Relaxed structures: LaCo2As2

Biaxial strain was applied to LaCo2As2 in the (001) plane. Positive strain is tensile. The atoms and the rest of the lattice relaxed, so that the only stress is the imposed one.

LaCo2As2 (I4/mmm), -1.5% biaxial strain in the (001) plane, spin-polarized, relaxed in PBEsol (VASP):
{"group": "I4/mmm", "cell": {"a": 3.966, "c": 10.569}, "sites": [["As", "4e", 0, 0, 0.3614], ["Co", "4d", 0, 0.5, 0.25], ["La", "2a", 0, 0, 0]]}

LaCo2As2 (I4/mmm), +1.5% biaxial strain in the (001) plane, spin-polarized, relaxed in PBEsol (VASP):
{"group": "I4/mmm", "cell": {"a": 4.087, "c": 10.032}, "sites": [["As", "4e", 0, 0, 0.3625], ["Co", "4d", 0, 0.5, 0.25], ["La", "2a", 0, 0, 0]]}

LaCo2As2 (I4/mmm), +3% biaxial strain in the (001) plane, spin-polarized, relaxed in PBEsol (VASP):
{"group": "I4/mmm", "cell": {"a": 4.148, "c": 9.882}, "sites": [["As", "4e", 0, 0, 0.3619], ["Co", "4d", 0, 0.5, 0.25], ["La", "2a", 0, 0, 0]]}

LaCo2As2 (I4/mmm), +3% biaxial strain in the (001) plane, other dimensions held, spin-polarized, relaxed in PBEsol (VASP):
{"group": "I4/mmm", "cell": {"a": 4.148, "c": 10.23}, "sites": [["As", "4e", 0, 0, 0.3598], ["Co", "4d", 0, 0.5, 0.25], ["La", "2a", 0, 0, 0]]}
